TiPt3SSe7 (Pm)

The starting structure is that of PtSe2 (P-3m1), with 1/8 of the Se replaced by S and 1/4 of the Pt replaced by Ti in one ordered arrangement.

The geometry is from r2SCAN+D3(BJ) (VASP, 450 eV cutoff) under symmetry constraints. Single-point runs followed with PBE (GPAW). Values from PBE+D3(BJ) (VASP) follow a separate relaxation.

Computing times, on virtual CPUs of a shared server
Method | k-points | One run
r2SCAN+D3(BJ) (VASP) | 5×8×3 | not given
r2SCAN+D3(BJ) (GPAW) | 5×8×3 | 5.5 min on 8 CPUs
PBE+D3(BJ) (VASP) | 5×8×3 | not given
PBE (GPAW) | 5×8×3 | 3.9 min on 4 CPUs
r2SCAN+rVV10 (VASP) | 5×8×3 | not given
One run is the wall time to compute the 12-atom cell from scratch, at fixed geometry with those k-points, plus any analysis of its bands, orbitals and charges, which differs between methods.

The density of states is a broadened average over interpolated bands, and can be 20% or more from the value at the Fermi level itself. Spin-orbit coupling is left out of the properties listed below, though the crystal holds Pt. The formation energy's elemental references include the S8 molecule.

The crystal is monoclinic (Pm). Its primitive cell in POSCAR format:
TiPt3SSe7
1.0
0 6.246 0.0175
3.6524 0 0
0 -0.0469 -11.2512
S Ti Se Pt
1 1 7 3
Direct
0.1648 0.5 0.6311
0.4548 0.5 0.503
0.8322 0.5 0.8766
0.1647 0.5 0.1166
0.8417 0.5 0.3919
0.6718 0 0.6223
0.3371 0 0.8776
0.6712 0 0.1182
0.3396 0 0.3612
0.0011 0 0.9957
0.0195 0 0.5072
0.5015 0.5 0.9986

Method | Band gap (eV) | Formation energy (eV/atom) | Volume per atom (Å³) | Density of states within 0.4 eV of E_F (states/eV per atom)
r2SCAN+D3(BJ) | 0.04 | −0.640 | 21.39 | n/a
PBE+D3(BJ) | 0.00 | −0.539 | 20.05 | 0.26
PBE | 0.00 | n/a | n/a | 0.22

The tight-binding model GFN1-xTB has no result, as it relaxes the parent to another structure.